CaMg8Rh4 (I4/mmm)

The starting structure is a calculated one from the Alexandria database (agm006079415).

Method
The geometry is from r2SCAN (our DFT code, 500 eV cutoff) under symmetry constraints. Single-point runs followed with all-electron PBEsol+SOC (FLEUR). Values from PBEsol (our DFT code) and the machine-learned potential PET-MAD-S 1.6 follow a separate relaxation.

Computing times, on virtual CPUs of a shared AMD EPYC server
Method | k-points | One run
r2SCAN (our DFT code) | 6×6×6 | 86 s on 1 CPU
r2SCAN (VASP) | 6×6×6 | not given
PBEsol (our DFT code) | 6×6×6 | 53 s on 1 CPU
PBEsol+SOC (FLEUR) | 6×6×6 | not given
MS2 (VASP) | 6×6×6 | not given
OFR2 (VASP) | 6×6×6 | not given
HSE06 (our DFT code) | 6×6×6 | 63 s on 12 CPUs
PET-MAD-S 1.6 | n/a | under 1 s on 1 CPU
One run is the wall time to compute the 13-atom cell from scratch, at fixed geometry with those k-points, plus any analysis of its bands, orbitals and charges, which differs between methods.

The density of states is a broadened average over interpolated bands, and can be 20% or more from the value at the Fermi level itself. A review of the runs doubts the density of states, as the average over energy may be far from the value at the Fermi level itself, and can even change the other way.

Structure
The crystal is tetragonal, I4/mmm (No. 139), with a = 9.115 Å, c = 5.774 Å. Its sites are Mg 8i (0, 0.328, 0), 8j (0, 0.226, 1/2); Ca 2a (0, 0, 0); Rh 8f (1/4, 1/4, 1/4).

Stability
At 0 K, PBEsol finds no imaginary vibration at the zone centre.

Properties
Property | Method and value
Formation energy (eV/atom) | r2SCAN gives −0.363, PBEsol gives −0.326, PET-MAD-S 1.6 gives −0.369
Bulk modulus (GPa) | PBEsol gives 78, PET-MAD-S 1.6 gives 73
Density of states within 0.4 eV of E_F (states/eV per atom) | r2SCAN gives 0.47, PBEsol gives 0.53, PBEsol+SOC gives 0.52
Shear modulus (GPa) | PBEsol gives 35, PET-MAD-S 1.6 gives 36

The hybrid HSE06 in our DFT code disagrees on the density of states within 0.4 eV of E_F, giving 0.31 states/eV per atom.